Relaxed structures: NbWTe4

A uniaxial stress strained a sheet of NbWTe4 in its plane, at right angles to a shortest lattice vector. Positive strain is tensile. The atoms and the rest of the lattice relaxed, so that the only stress is the imposed one.

A sheet of NbWTe4, +0.5% uniaxial strain in its plane, at right angles to a shortest lattice vector, relaxed in r2SCAN (VASP):
6
Lattice="6.3045 0 0 0 3.6217 0 0 0 16.7644" pbc="T T F"
Te 4.224 0 6.496
Te 1.03 1.811 6.64
W 6.191 0 8.381
Nb 3.264 1.811 8.381
Te 1.03 1.811 10.122
Te 4.224 0 10.267

A sheet of NbWTe4, +0.5% uniaxial strain in its plane, at right angles to a shortest lattice vector, relaxed in PBEsol (VASP):
6
Lattice="6.1566 0 0 0 3.5287 0 0 0 16.7644" pbc="T T F"
Te 4.125 0 6.465
Te 1.01 1.764 6.615
W 6.045 0 8.381
Nb 3.181 1.764 8.381
Te 1.01 1.764 10.147
Te 4.125 0 10.297

A sheet of NbWTe4, +1% uniaxial strain in its plane, at right angles to a shortest lattice vector, relaxed in r2SCAN (VASP):
6
Lattice="6.3359 0 0 0 3.6198 0 0 0 16.7644" pbc="T T F"
Te 4.247 0 6.5
Te 1.036 1.81 6.643
W 6.222 0 8.381
Nb 3.277 1.81 8.381
Te 1.036 1.81 10.119
Te 4.247 0 10.262

A sheet of NbWTe4, +1% uniaxial strain in its plane, at right angles to a shortest lattice vector, relaxed in PBEsol (VASP):
6
Lattice="6.1872 0 0 0 3.5232 0 0 0 16.7644" pbc="T T F"
Te 4.146 0 6.466
Te 1.016 1.762 6.619
W 6.072 0 8.381
Nb 3.197 1.762 8.381
Te 1.016 1.762 10.143
Te 4.146 0 10.296

A sheet of NbWTe4, +2% uniaxial strain in its plane, at right angles to a shortest lattice vector, relaxed in r2SCAN (VASP):
6
Lattice="6.3986 0 0 0 3.6159 0 0 0 16.7644" pbc="T T F"
Te 4.292 0 6.508
Te 1.046 1.808 6.648
W 6.283 0 8.381
Nb 3.304 1.808 8.381
Te 1.046 1.808 10.115
Te 4.292 0 10.254

A sheet of NbWTe4, +2% uniaxial strain in its plane, at right angles to a shortest lattice vector, relaxed in PBEsol (VASP):
6
Lattice="6.2485 0 0 0 3.5107 0 0 0 16.7644" pbc="T T F"
Te 4.189 0 6.47
Te 1.028 1.755 6.622
W 6.129 0 8.381
Nb 3.223 1.755 8.381
Te 1.028 1.755 10.141
Te 4.189 0 10.292

A sheet of NbWTe4, +2% uniaxial strain in its plane, at right angles to a shortest lattice vector, other dimensions held, relaxed in r2SCAN (VASP):
6
Lattice="6.3986 0 0 0 3.6226 0 0 0 16.7644" pbc="T T F"
Te 4.291 0 6.51
Te 1.046 1.811 6.649
W 6.284 0 8.381
Nb 3.303 1.811 8.381
Te 1.046 1.811 10.114
Te 4.291 0 10.252

A sheet of NbWTe4, +2% uniaxial strain in its plane, at right angles to a shortest lattice vector, other dimensions held, relaxed in PBEsol (VASP):
6
Lattice="6.2485 0 0 0 3.5337 0 0 0 16.7644" pbc="T T F"
Te 4.189 0 6.477
Te 1.026 1.767 6.626
W 6.131 0 8.381
Nb 3.225 1.767 8.381
Te 1.026 1.767 10.136
Te 4.189 0 10.286
